Relaxed structures: InGa3P2As2

One point defect at a time was put into strained InGa3P2As2: P vacancy (next to 2 Ga and 2 In); Ga vacancy (next to 2 As and 2 P). The perfect cell has 32 atoms. Its lattice was held, and the atoms relaxed.

InGa3P2As2 (Pmm2), under +1% of biaxial strain in the (001) plane ({001} on the underlying tetragonal axes), relaxed in PBEsol (VASP):
{"group": "Pmm2", "cell": {"a": 4.026, "b": 4.038, "c": 11.245}, "sites": [["As", "1b", 0, 0.5, 0.1155], ["As", "1c", 0.5, 0, 0.364], ["Ga", "1a", 0, 0, 0.9908], ["Ga", "1d", 0.5, 0.5, 0.2406], ["Ga", "1d", 0.5, 0.5, 0.7597], ["In", "1a", 0, 0, 0.5095], ["P", "1b", 0, 0.5, 0.645], ["P", "1c", 0.5, 0, 0.8751]]}

A neutral P vacancy (next to 2 Ga and 2 In) in InGa3P2As2 (Pmm2), under +1% of biaxial strain in the (001) plane ({001} on the underlying tetragonal axes), 32-atom cell, spin-polarized, relaxed in PBEsol (VASP):
{"group": "Fmm2", "cell": {"a": 8.076, "b": 16.105, "c": 22.491}, "sites": [["As", "4a", 0, 0, 0.1945], ["As", "4a", 0, 0, 0.6925], ["As", "8c", 0, 0.2487, 0.691], ["As", "16e", 0.2452, 0.1168, 0.0656], ["Ga", "8b", 0.25, 0.25, 0.2546], ["Ga", "8c", 0, 0.1209, 0.3732], ["Ga", "8c", 0, 0.1215, 0.6263], ["Ga", "8c", 0, 0.1243, 0.1297], ["Ga", "8c", 0, 0.1373, 0.8712], ["Ga", "8d", 0.2477, 0, 0.7557], ["In", "8b", 0.25, 0.25, 0.001], ["In", "8d", 0.2016, 0, 0.9805], ["P", "4a", 0, 0, 0.4329], ["P", "8c", 0, 0.245, 0.4321], ["P", "16e", 0.2494, 0.1244, 0.8149]]}

A neutral Ga vacancy (next to 2 As and 2 P) in InGa3P2As2 (Pmm2), under +1% of biaxial strain in the (001) plane ({001} on the underlying tetragonal axes), 32-atom cell, relaxed in PBEsol (VASP):
{"group": "Fmm2", "cell": {"a": 8.076, "b": 16.105, "c": 22.491}, "sites": [["As", "8b", 0.25, 0.25, 0.4426], ["As", "8c", 0, 0.1234, 0.3206], ["As", "8c", 0, 0.1245, 0.8182], ["As", "8d", 0.2299, 0, 0.9501], ["Ga", "4a", 0, 0, 0.503], ["Ga", "8c", 0, 0.2491, 0.5061], ["Ga", "16e", 0.2434, 0.1244, 0.1167], ["Ga", "16e", 0.2463, 0.1219, 0.8829], ["In", "4a", 0, 0, 0.2452], ["In", "4a", 0, 0, 0.7432], ["In", "8c", 0, 0.2488, 0.2449], ["P", "8b", 0.25, 0.25, 0.1761], ["P", "8c", 0, 0.1223, 0.0556], ["P", "8c", 0, 0.1234, 0.5624], ["P", "8d", 0.2479, 0, 0.1761]]}
